Relaxed structures: SrAu6Ge

Films of SrAu6Ge were cut with (10-10) or (11-20) faces. Each has the bulk's composition, and bare surfaces. Indices refer to the conventional cell of the ordered crystal (R-3m). The in-plane lattice was held at the bulk's, and all atoms relaxed.

The (10-10) surface of SrAu6Ge (R-3m), 9.9 Å film, relaxed in r2SCAN:
40
Lattice="6.8803 0 0 0 12.9166 0 0 0 22.4701" pbc="T T F"
Au 1.395 8.534 7.094
Au 5.485 8.534 7.094
Ge 3.44 10.068 7.207
Au 0 6.22 7.601
Sr 3.44 4.352 7.755
Au 2.132 1.323 8.036
Au 4.749 1.323 8.036
Au 1.41 11.323 8.372
Au 5.471 11.323 8.372
Au 0 3.54 8.497
Au 3.44 7.45 8.779
Ge 0 0.594 9.037
Au 3.44 10.07 9.797
Sr 0 8.614 9.87
Au 1.41 5.648 9.967
Au 5.47 5.648 9.967
Au 2.038 2.928 10.381
Au 4.843 2.928 10.381
Au 0 11.572 10.925
Sr 3.44 0 11.235
Ge 3.44 6.458 11.235
Au 0 1.344 11.545
Au 2.038 9.989 12.089
Au 4.843 9.989 12.089
Au 1.41 7.269 12.503
Au 5.47 7.269 12.503
Sr 0 4.303 12.6
Au 3.44 2.847 12.673
Ge 0 12.322 13.434
Au 3.44 5.467 13.691
Au 0 9.377 13.973
Au 1.41 1.594 14.098
Au 5.471 1.594 14.098
Au 2.132 11.594 14.434
Au 4.749 11.594 14.434
Sr 3.44 8.565 14.715
Au 0 6.696 14.869
Ge 3.44 2.849 15.263
Au 1.395 4.383 15.377
Au 5.485 4.383 15.377

The (10-10) surface of SrAu6Ge (R-3m), 9.9 Å film, relaxed in PBEsol:
40
Lattice="6.8492 0 0 0 12.6905 0 0 0 22.4701" pbc="T T F"
Au 1.385 8.424 7.157
Au 5.464 8.424 7.157
Ge 3.425 9.956 7.215
Au 0 6.119 7.634
Sr 3.425 4.264 7.776
Au 2.127 1.276 8.049
Au 4.722 1.276 8.049
Au 1.393 11.129 8.38
Au 5.457 11.129 8.38
Au 0 3.444 8.533
Au 3.425 7.3 8.763
Ge 0 0.653 9.09
Au 3.425 9.883 9.804
Sr 0 8.453 9.901
Au 1.406 5.558 9.96
Au 5.443 5.558 9.96
Au 2.036 2.867 10.379
Au 4.813 2.867 10.379
Au 0 11.36 10.887
Sr 3.425 0 11.235
Ge 3.425 6.345 11.235
Au 0 1.331 11.583
Au 2.036 9.824 12.091
Au 4.813 9.824 12.091
Au 1.406 7.133 12.51
Au 5.443 7.133 12.51
Sr 0 4.238 12.569
Au 3.425 2.807 12.666
Ge 0 12.038 13.38
Au 3.425 5.391 13.707
Au 0 9.247 13.937
Au 1.393 1.562 14.09
Au 5.457 1.562 14.09
Au 2.127 11.414 14.421
Au 4.722 11.414 14.421
Sr 3.425 8.427 14.695
Au 0 6.571 14.836
Ge 3.425 2.735 15.255
Au 1.385 4.267 15.313
Au 5.464 4.267 15.313
